Relaxed structures: W4Se5Te3

The amount of P in W4Se5Te3 was varied, by putting it in place of one Se atom (site 2 of 5) in cells of 24 and 12 atoms. In each cell the atoms and the lattice relaxed.

W4Se5Te3 (Cm), relaxed in r2SCAN+D3(BJ) (VASP):
{"group": "Cm", "cell": {"a": 27.775, "b": 3.385, "c": 5.845, "beta": 100.98}, "sites": [["Se", "2a", 0.0672, 0.5, 0.2483], ["Se", "2a", 0.1855, 0, 0.8558], ["Se", "2a", 0.3118, 0, 0.6405], ["Se", "2a", 0.3132, 0.5, 0.1424], ["Se", "2a", 0.4323, 0, 0.7501], ["Te", "2a", 0.057, 0, 0.742], ["Te", "2a", 0.1951, 0.5, 0.366], ["Te", "2a", 0.4409, 0.5, 0.2575], ["W", "2a", 0.126, 0, 0.4702], ["W", "2a", 0.1263, 0.5, 0.9691], ["W", "2a", 0.3723, 0.5, 0.5331], ["W", "2a", 0.3723, 0, 0.0251]]}

W4Se5Te3 (Cm), relaxed in rev-vdW-DF2 (VASP):
{"group": "Cm", "cell": {"a": 27.791, "b": 3.388, "c": 5.848, "beta": 101.02}, "sites": [["Se", "2a", 0.0668, 0.5, 0.2489], ["Se", "2a", 0.1876, 0, 0.8586], ["Se", "2a", 0.1889, 0.5, 0.3603], ["Se", "2a", 0.3137, 0.5, 0.1434], ["Se", "2a", 0.4337, 0, 0.7528], ["Te", "2a", 0.0582, 0, 0.7416], ["Te", "2a", 0.3042, 0, 0.633], ["Te", "2a", 0.4438, 0.5, 0.2588], ["W", "2a", 0.1276, 0, 0.4671], ["W", "2a", 0.1277, 0.5, 0.9745], ["W", "2a", 0.3737, 0, 0.0311], ["W", "2a", 0.3741, 0.5, 0.5299]]}

W4Se5Te3 (Cm), relaxed in LDA (SIESTA):
{"group": "Cm", "cell": {"a": 27.225, "b": 3.355, "c": 5.791, "beta": 101.2}, "sites": [["Se", "2a", 0.0646, 0.5, 0.2443], ["Se", "2a", 0.1878, 0, 0.8574], ["Se", "2a", 0.3099, 0, 0.6394], ["Se", "2a", 0.311, 0.5, 0.1406], ["Se", "2a", 0.4347, 0, 0.7539], ["Te", "2a", 0.0547, 0, 0.7385], ["Te", "2a", 0.197, 0.5, 0.3672], ["Te", "2a", 0.4434, 0.5, 0.2611], ["W", "2a", 0.1258, 0, 0.4692], ["W", "2a", 0.1262, 0.5, 0.9677], ["W", "2a", 0.3724, 0, 0.0272], ["W", "2a", 0.3725, 0.5, 0.5334]]}

P substituting for Se (site 2 of 5) in W4Se5Te3 (Cm), 10% P, relaxed in r2SCAN+D3(BJ) (VASP):
24
Lattice="-1.2644 -3.3928 5.7089 1.2643 -3.3927 -5.7089 12.6258 1.6965 5.4626" pbc="T T T"
Te 2.435 -3.391 -3.602
W 3.841 -3.391 -1.27
Se 2.039 -5.09 -0.694
Se 2.036 -1.695 -0.697
Te 8.461 -3.388 -0.306
Se 5.24 -1.696 0.02
W 10.061 -1.696 1.097
W 3.218 -5.088 1.542
W 3.211 -1.696 1.539
Te 1.169 -3.394 2.108
Se 8.079 -5.089 2.617
P 8.246 -1.697 2.645
Se 4.571 -3.387 2.857
Se 4.57 -0.005 2.857
Te 11.537 -1.697 3.382
W 9.435 -3.36 3.874
W 9.435 -0.034 3.874
W 2.578 -3.394 4.439
Te 7.197 -3.397 5.403
Se 3.976 -1.696 5.721
Se 10.573 -3.384 6.149
Se 10.573 -0.009 6.149
W 8.802 -1.697 6.771
Te 10.225 -1.697 9.077

P substituting for Se (site 2 of 5) in W4Se5Te3 (Cm), 10% P, relaxed in rev-vdW-DF2 (VASP):
24
Lattice="-1.2619 -3.3948 5.7098 1.2618 -3.3947 -5.7098 12.6213 1.6976 5.4679" pbc="T T T"
Te 2.409 -3.393 -3.606
W 3.839 -3.393 -1.27
Se 2.016 -5.093 -0.696
Se 2.013 -1.696 -0.699
Te 8.439 -3.39 -0.306
Se 5.257 -1.698 0.028
W 10.059 -1.697 1.099
W 3.217 -5.091 1.548
W 3.209 -1.698 1.544
Te 1.146 -3.396 2.105
Se 8.05 -5.092 2.614
P 8.21 -1.697 2.641
Se 4.595 -3.388 2.863
Se 4.594 -0.006 2.863
Te 11.551 -1.698 3.389
W 9.429 -3.364 3.875
W 9.429 -0.031 3.875
W 2.579 -3.396 4.44
Te 7.177 -3.4 5.404
Se 3.995 -1.697 5.728
Se 10.595 -3.386 6.156
Se 10.595 -0.009 6.156
W 8.803 -1.697 6.776
Te 10.246 -1.697 9.087

P substituting for Se (site 2 of 5) in W4Se5Te3 (Cm), 10% P, relaxed in LDA (SIESTA):
24
Lattice="-1.2475 -3.3606 5.6529 1.2473 -3.3606 -5.653 12.3697 1.6809 5.3898" pbc="T T T"
Te 2.327 -3.359 -3.579
W 3.764 -3.359 -1.266
Se 1.94 -5.043 -0.696
Se 1.936 -1.68 -0.7
Te 8.251 -3.355 -0.326
Se 5.184 -1.682 0.029
W 9.864 -1.679 1.076
W 3.148 -5.04 1.533
W 3.138 -1.682 1.528
Te 1.076 -3.363 2.076
Se 7.852 -5.04 2.563
P 8.03 -1.679 2.593
Se 4.537 -3.353 2.833
Se 4.536 -0.008 2.833
Te 11.368 -1.679 3.341
W 9.243 -3.324 3.812
W 9.244 -0.034 3.811
W 2.519 -3.364 4.387
Te 7.003 -3.365 5.327
Se 3.935 -1.681 5.671
Se 10.42 -3.352 6.079
Se 10.421 -0.007 6.079
W 8.626 -1.679 6.692
Te 10.07 -1.679 8.981

P substituting for Se (site 2 of 5) in W4Se5Te3 (Cm), 20% P, relaxed in r2SCAN+D3(BJ) (VASP):
12
Lattice="0 3.3981 0 -1.2783 0 5.6823 12.6218 -1.699 5.4052" pbc="T T T"
W 3.218 1.699 1.519
Te 1.171 0 2.071
Se 4.579 0 2.83
W 2.58 0 4.399
Se 0.775 1.699 4.964
Te 7.186 0 5.361
Se 3.973 1.699 5.69
Se 10.512 0 6.094
W 8.751 1.699 6.794
P 6.913 1.699 8.316
Te 10.264 1.699 9.033
W 8.139 0 9.454

P substituting for Se (site 2 of 5) in W4Se5Te3 (Cm), 20% P, relaxed in rev-vdW-DF2 (VASP):
12
Lattice="0 3.3992 0 -1.2746 0 5.6825 12.6096 -1.6996 5.4109" pbc="T T T"
W 3.216 1.7 1.525
Te 1.145 0 2.068
Se 4.603 0 2.835
W 2.581 0 4.399
Se 0.755 1.7 4.963
Te 7.161 0 5.364
Se 3.993 1.7 5.698
Se 10.528 0 6.101
W 8.746 1.7 6.798
P 6.874 1.7 8.312
Te 10.278 1.7 9.043
W 8.13 0 9.456

P substituting for Se (site 2 of 5) in W4Se5Te3 (Cm), 20% P, relaxed in LDA (SIESTA):
12
Lattice="0 3.3643 0 -1.2585 0 5.6232 12.3622 -1.6821 5.3344" pbc="T T T"
W 3.146 1.682 1.51
Te 1.075 0 2.036
Se 4.547 0 2.803
W 2.522 0 4.343
Se 0.695 1.682 4.903
Te 6.993 0 5.289
Se 3.935 1.682 5.639
Se 10.353 0 6.025
W 8.569 1.682 6.721
P 6.71 1.682 8.208
Te 10.114 1.682 8.938
W 7.964 0 9.331
